Relaxed structures: Sr4As2O

In Sr4As2O, every Sr atom was replaced by Ca, Ba or Pb. Each began in the structure of Sr4As2O, and the atoms and the lattice relaxed within its symmetry.

Ba4As2O (I4/mmm), unstable to distortion according to a learned potential, relaxed in PBEsol (VASP):
{"group": "I4/mmm", "cell": {"a": 5.152, "c": 17.134}, "sites": [["As", "4e", 0, 0, 0.1354], ["Ba", "4c", 0, 0.5, 0], ["Ba", "4e", 0, 0, 0.3249], ["O", "2b", 0, 0, 0.5]]}

Ba4As2O (I4/mmm), held on the lattice of Sr4As2O, relaxed in PBEsol (VASP):
{"group": "I4/mmm", "cell": {"a": 4.817, "c": 16.203}, "sites": [["As", "4e", 0, 0, 0.1369], ["Ba", "4c", 0, 0.5, 0], ["Ba", "4e", 0, 0, 0.3248], ["O", "2b", 0, 0, 0.5]]}
